Trigonal Au2SiSb from first principles

This crystal was derived from Au2GaSb (R3m) by replacing Ga by Si.

Our DFT code relaxed the cell in PBEsol, with our DFT code's soft PAW datasets, plane waves to 420 eV, Gaussian smearing of 0.1 eV. A copy was also relaxed with the hybrid HSE06 (our DFT code).

Computing times, on virtual CPUs of a shared AMD EPYC server
Method | k-points | One run
PBEsol (our DFT code) | 11×11×11 | 40 s on 1 CPU
r2SCAN (our DFT code) | 11×11×11 | 74 s on 1 CPU
r2SCAN-L (VASP) | 11×11×11 | not given
HSE06 (our DFT code) | 9×9×9 | 51 s on 6 CPUs
HISS+SOC (our DFT code) | 9×9×9 | 2.1 min on 16 CPUs
One run is the wall time to compute the 4-atom cell from scratch, at fixed geometry with those k-points, plus any analysis of its bands, orbitals and charges, which differs between methods.

The plasma energy is the unscreened one, from the bands' slopes on the Fermi surface, which was sampled on a fine grid of its own, and not on the k-mesh. It is not the plasmon's energy, which is shifted by transitions between bands. Among metals that have been measured, Drude fits to optical data mostly come within 10% of such values for simple and noble metals. They are up to about 40% lower for transition metals and their compounds, and lower still for strongly correlated ones. The mean over directions is a root mean square. Spin-orbit coupling can matter with Au: in tests on metals with 5d elements, it lowered the plasma energy by 5% typically and 17% at most. The resistivity is only the part that phonons cause in a perfect, ordered crystal, by the Boltzmann equation with harmonic phonons and no thermal expansion. In tests, half of 74 compounds measured 1.1 to 2 times r2SCAN's value, or 1.2 to 2.1 times PBEsol's, in part from their defects. A quarter measured more, carbides often several times as much, and a few about a third less than was computed. Spin-orbit coupling is left out, and can matter with Au: in tests with Ta, W, Re, Ir and Pt, leaving it out put the resistivity 4 to 36% low. The mean over directions is the inverse of the mean conductivity, and is near a polycrystal's value. HSE06 tends to make a metal's bands too wide and its moments too large, so a GGA is often nearer to measurement.

The crystal is trigonal (R3m). Its primitive cell in fractional coordinates:
a, b, c = 3.809, 3.809, 6.828 Å; α, β, γ = 90°, 106.19°, 120°
Si 0.1875 0.5937 0.7812
Sb 0.8494 0.4247 0.2741
Au 0.9939 0.997 0.9909
Au 0.7086 0.8543 0.5629

At 0 K, PBEsol finds no imaginary vibration in a supercell of 256 atoms, though r2SCAN in our DFT code finds an imaginary vibration in a supercell of 256 atoms, which may only come from too few k-points. In PBEsol it is unstable against its elements.

Property | Method and value
Formation energy (eV/atom) | PBEsol gives 0.055, HSE06 gives 0.178
Volume per atom (Å³) | PBEsol gives 20.30, HSE06 gives 20.75
Resistivity from phonons at 300 K (mean over directions), in μΩ cm | PBEsol gives 29.4
Drude plasma energy (mean over directions), in eV | PBEsol gives 7.09

It has no band gap in PBEsol. It has none in HSE06 or HISS+SOC either.